Relaxed structures: Hf3Al3C5

Hydrostatic pressure was applied to Hf3Al3C5. The atoms and the lattice relaxed at each pressure.

Hf3Al3C5 (P63/mmc), relaxed in PBE (VASP):
{"group": "P6_3/mmc", "cell": {"a": 3.328, "c": 27.486}, "sites": [["Al", "2b", 0, 0, 0.25], ["Al", "4f", "1/3", "2/3", 0.1761], ["C", "2c", "1/3", "2/3", 0.25], ["C", "4e", 0, 0, 0.1504], ["C", "4f", "1/3", "2/3", 0.0495], ["Hf", "2a", 0, 0, 0], ["Hf", "4f", "1/3", "2/3", 0.5942]]}

Hf3Al3C5 (P63/mmc), at 2 GPa, relaxed in PBE (VASP):
{"group": "P6_3/mmc", "cell": {"a": 3.319, "c": 27.38}, "sites": [["Al", "2b", 0, 0, 0.25], ["Al", "4f", "1/3", "2/3", 0.1762], ["C", "2c", "1/3", "2/3", 0.25], ["C", "4e", 0, 0, 0.1505], ["C", "4f", "1/3", "2/3", 0.0495], ["Hf", "2a", 0, 0, 0], ["Hf", "4f", "1/3", "2/3", 0.5943]]}

Hf3Al3C5 (P63/mmc), at 4 GPa, relaxed in PBE (VASP):
{"group": "P6_3/mmc", "cell": {"a": 3.309, "c": 27.279}, "sites": [["Al", "2b", 0, 0, 0.25], ["Al", "4f", "1/3", "2/3", 0.1763], ["C", "2c", "1/3", "2/3", 0.25], ["C", "4e", 0, 0, 0.1507], ["C", "4f", "1/3", "2/3", 0.0495], ["Hf", "2a", 0, 0, 0], ["Hf", "4f", "1/3", "2/3", 0.5945]]}

Hf3Al3C5 (P63/mmc), at 6 GPa, relaxed in PBE (VASP):
{"group": "P6_3/mmc", "cell": {"a": 3.3, "c": 27.183}, "sites": [["Al", "2b", 0, 0, 0.25], ["Al", "4f", "1/3", "2/3", 0.1764], ["C", "2c", "1/3", "2/3", 0.25], ["C", "4e", 0, 0, 0.1508], ["C", "4f", "1/3", "2/3", 0.0496], ["Hf", "2a", 0, 0, 0], ["Hf", "4f", "1/3", "2/3", 0.5946]]}
